Relaxed structures: NbTe2

Superlattices of NbTe2 and TaTe2 were built with (0001) interfaces. Each has n planes of Nb and then n of Ta, and n was varied. Each stands free: its atoms and lattice relaxed, so the two kinds of layer share one in-plane lattice. The two pure crystals are given unstrained, in the same structure.

NbTe2 (P-6m2), relaxed in r2SCAN+D3(BJ):
{"group": "P-6m2", "cell": {"a": 3.688, "c": 27.137}, "sites": [["Nb", "1a", 0, 0, 0], ["Nb", "1d", "1/3", "2/3", 0.5], ["Nb", "2g", 0, 0, 0.2478], ["Te", "2g", 0, 0, 0.4331], ["Te", "2h", "1/3", "2/3", 0.0667], ["Te", "2i", "2/3", "1/3", 0.1815], ["Te", "2i", "2/3", "1/3", 0.3149]]}

NbTe2 (P-6m2), relaxed in rVV10:
{"group": "P-6m2", "cell": {"a": 3.742, "c": 27.505}, "sites": [["Nb", "1a", 0, 0, 0], ["Nb", "1d", "1/3", "2/3", 0.5], ["Nb", "2g", 0, 0, 0.248], ["Te", "2g", 0, 0, 0.4329], ["Te", "2h", "1/3", "2/3", 0.067], ["Te", "2i", "2/3", "1/3", 0.1814], ["Te", "2i", "2/3", "1/3", 0.3154]]}

TaNbTe4 (P3m1), 2 + 2 superlattice, relaxed in rVV10:
{"group": "P3m1", "cell": {"a": 3.741, "c": 27.609}, "sites": [["Nb", "1a", 0, 0, 0.7515], ["Nb", "1b", "1/3", "2/3", 0.5003], ["Ta", "1a", 0, 0, 0.2487], ["Ta", "1a", 0, 0, 0.9995], ["Te", "1a", 0, 0, 0.4334], ["Te", "1a", 0, 0, 0.5672], ["Te", "1b", "1/3", "2/3", 0.0661], ["Te", "1b", "1/3", "2/3", 0.933], ["Te", "1c", "2/3", "1/3", 0.1824], ["Te", "1c", "2/3", "1/3", 0.3155], ["Te", "1c", "2/3", "1/3", 0.6844], ["Te", "1c", "2/3", "1/3", 0.8179]]}

TaNbTe4 (P3m1), 4 + 4 superlattice, relaxed in r2SCAN+D3(BJ):
{"group": "P3m1", "cell": {"a": 3.686, "c": 54.694}, "sites": [["Nb", "1a", 0, 0, 0.5007], ["Nb", "1a", 0, 0, 0.6242], ["Nb", "1a", 0, 0, 0.8753], ["Nb", "1b", "1/3", "2/3", 0.7497], ["Ta", "1a", 0, 0, 0.1241], ["Ta", "1a", 0, 0, 0.3765], ["Ta", "1a", 0, 0, 0.9993], ["Ta", "1b", "1/3", "2/3", 0.2503], ["Te", "1a", 0, 0, 0.2172], ["Te", "1a", 0, 0, 0.2834], ["Te", "1a", 0, 0, 0.7165], ["Te", "1a", 0, 0, 0.7829], ["Te", "1b", "1/3", "2/3", 0.0323], ["Te", "1b", "1/3", "2/3", 0.4675], ["Te", "1b", "1/3", "2/3", 0.5338], ["Te", "1b", "1/3", "2/3", 0.9663], ["Te", "1c", "2/3", "1/3", 0.0912], ["Te", "1c", "2/3", "1/3", 0.1572], ["Te", "1c", "2/3", "1/3", 0.3433], ["Te", "1c", "2/3", "1/3", 0.4093], ["Te", "1c", "2/3", "1/3", 0.5912], ["Te", "1c", "2/3", "1/3", 0.6575], ["Te", "1c", "2/3", "1/3", 0.842], ["Te", "1c", "2/3", "1/3", 0.9082]]}

TaNbTe4 (P3m1), 4 + 4 superlattice, relaxed in rVV10:
{"group": "P3m1", "cell": {"a": 3.74, "c": 55.289}, "sites": [["Nb", "1a", 0, 0, 0.5005], ["Nb", "1a", 0, 0, 0.6241], ["Nb", "1a", 0, 0, 0.8754], ["Nb", "1b", "1/3", "2/3", 0.7498], ["Ta", "1a", 0, 0, 0.1241], ["Ta", "1a", 0, 0, 0.3764], ["Ta", "1a", 0, 0, 0.9995], ["Ta", "1b", "1/3", "2/3", 0.2502], ["Te", "1a", 0, 0, 0.2169], ["Te", "1a", 0, 0, 0.2836], ["Te", "1a", 0, 0, 0.7163], ["Te", "1a", 0, 0, 0.7832], ["Te", "1b", "1/3", "2/3", 0.0327], ["Te", "1b", "1/3", "2/3", 0.4672], ["Te", "1b", "1/3", "2/3", 0.5339], ["Te", "1b", "1/3", "2/3", 0.9662], ["Te", "1c", "2/3", "1/3", 0.091], ["Te", "1c", "2/3", "1/3", 0.1575], ["Te", "1c", "2/3", "1/3", 0.343], ["Te", "1c", "2/3", "1/3", 0.4095], ["Te", "1c", "2/3", "1/3", 0.591], ["Te", "1c", "2/3", "1/3", 0.6577], ["Te", "1c", "2/3", "1/3", 0.8418], ["Te", "1c", "2/3", "1/3", 0.9086]]}

TaTe2 (P-6m2), relaxed in rVV10:
{"group": "P-6m2", "cell": {"a": 3.741, "c": 27.703}, "sites": [["Ta", "1a", 0, 0, 0], ["Ta", "1d", "1/3", "2/3", 0.5], ["Ta", "2g", 0, 0, 0.2485], ["Te", "2g", 0, 0, 0.4336], ["Te", "2h", "1/3", "2/3", 0.0663], ["Te", "2i", "2/3", "1/3", 0.1825], ["Te", "2i", "2/3", "1/3", 0.3151]]}
